Tetragonal La4Ru4Si3Ge from first principles

This crystal was built from LaRuGe (P4/nmm) by replacing 75% of the Ge by Si in an ordered pattern.

Method
The DFT code relaxed the cell in r2SCAN, with the DFT code's soft PAW datasets, plane waves to 500 eV, Gaussian smearing of 0.1 eV. A copy was also relaxed with the hybrid HISS, PBEsol and the machine-learned potential PET-OMAD-S.

Computing times, on virtual CPUs of a shared AMD EPYC server
Method | k-points | One run
r2SCAN | 6×6×6 | 97 s on 1 CPU
PBEsol | 6×6×6 | 69 s on 1 CPU
HISS | 6×6×6 | 1.7 min on 8 CPUs
PET-OMAD-S | n/a | under 1 s on 1 CPU
One run is the wall time to compute the 12-atom cell from scratch, at fixed geometry with those k-points, plus any analysis of its bands, orbitals and charges, which differs between methods.

HISS tends to make a metal's bands too wide and its moments too large, so a GGA is often nearer to measurement. HISS is a doubly range-separated hybrid on PBE, with exact exchange only at middle range. The density of states is a broadened average over interpolated bands, and can be 20% or more from the value at the Fermi level itself.

Structure
The crystal is tetragonal (I4mm). Its primitive cell in extended XYZ format, in Å:
12
Lattice="-4.2679 4.2679 0 -4.2679 -4.2679 0 4.2679 0 7.174" pbc="T T T"
Si 2.134 0 6.001
Si -2.134 0 6.001
Si -4.268 -2.134 1.141
Ge -4.268 2.134 1.294
Ru 0 -4.258 7.157
Ru 0 -0.01 7.157
Ru 2.124 -2.134 7.157
Ru -2.124 -2.134 7.157
La -6.402 0 2.231
La -2.134 0 2.231
La 0 2.134 4.935
La 0 -2.134 4.929

Properties
Formation energy (eV/atom): r2SCAN gives −0.823, PBEsol gives −0.772, PET-OMAD-S gives −0.819
Volume per atom (Å³): r2SCAN gives 21.78, HISS gives 21.75, PBEsol gives 20.94, PET-OMAD-S gives 21.07
Bulk modulus (GPa): PBEsol gives 79, PET-OMAD-S gives 79
Density of states within 0.4 eV of E_F (states/eV per atom): r2SCAN gives 0.66, HISS gives 0.54, PBEsol gives 0.69
Shear modulus (GPa): PBEsol gives 41, PET-OMAD-S gives 38
Debye temperature from elasticity (K): PBEsol gives 285, PET-OMAD-S gives 272

It has no band gap in r2SCAN, and the states at the Fermi level are mainly La d and Ru d. It has none in HISS either.

Stability
At 0 K, r2SCAN finds no imaginary vibration at the zone centre.